Computed properties of BaCaPtAl (R3m)

The starting structure is a calculated one from the Alexandria database (agm005192145).

Structure relaxed by r2SCAN in our DFT code. Relaxed separately: PBEsol (our DFT code).

Computing times, on virtual CPUs of a shared AMD EPYC server
Method | k-points | One run
r2SCAN (our DFT code) | 10×10×10 | 88 s on 1 CPU
PBEsol (our DFT code) | 10×10×10 | 53 s on 1 CPU
mBEEF (VASP) | 10×10×10 | not given
SCAN (GPAW) | 10×10×10 | not given
HSE06 (our DFT code) | 8×8×8 | 1.7 min on 6 CPUs
One run is the wall time to compute the 4-atom cell from scratch, at fixed geometry with those k-points, plus any analysis of its bands, orbitals and charges, which differs between methods.

The plasma energy is the unscreened one, from the bands' slopes on the Fermi surface, which was sampled on a fine grid of its own, and not on the k-mesh. It is not the plasmon's energy, which is shifted by transitions between bands. Among metals that have been measured, Drude fits to optical data mostly come within 10% of such values for simple and noble metals. They are up to about 40% lower for transition metals and their compounds, and lower still for strongly correlated ones. The mean over directions is a root mean square, and can be far from the value in any one direction: here the values in the basal plane and along c differ by a factor of up to 1.6. Spin-orbit coupling can matter with Pt: in tests on metals with 5d elements, it lowered the plasma energy by 5% typically and 17% at most. The resistivity is only the part that phonons cause in a perfect, ordered crystal, by the Boltzmann equation with harmonic phonons and no thermal expansion. In tests, half of 74 compounds measured 1.1 to 2 times r2SCAN's value, or 1.2 to 2.1 times PBEsol's, in part from their defects. A quarter measured more, carbides often several times as much, and a few about a third less than was computed. Spin-orbit coupling is left out, and can matter with Pt: in tests with Ta, W, Re, Ir and Pt, leaving it out put the resistivity 4 to 36% low. With a mean free path under about 3 nm a real metal's resistivity begins to saturate. That is left out, and may be why PBEsol puts titanium's and vanadium's about 25% high. Vanadium's is 60% high in r2SCAN, which makes its coupling too strong. The mean over directions is the inverse of the mean conductivity, and is near a polycrystal's value.

The crystal is trigonal, R3m (No. 160, hexagonal axes), with a = 4.354 Å, c = 24.734 Å. Its sites are Al 3a (0, 0, 0.7634); Ca 3a (0, 0, 0.1729); Ba 3a (0, 0, 0.0016); Pt 3a (0, 0, 0.4297).

At 0 K, r2SCAN finds no imaginary vibration in a supercell of 256 atoms.

Formation energy (eV/atom): r2SCAN gives −0.685, PBEsol gives −0.603
Volume per atom (Å³): r2SCAN gives 33.83, PBEsol gives 32.36
Resistivity from phonons at 300 K (mean over directions), in μΩ cm: r2SCAN gives 76.6, PBEsol gives 67.1
Drude plasma energy (mean over directions), in eV: r2SCAN gives 3.49, PBEsol gives 3.28

It has no band gap in r2SCAN. It has none in HSE06 either.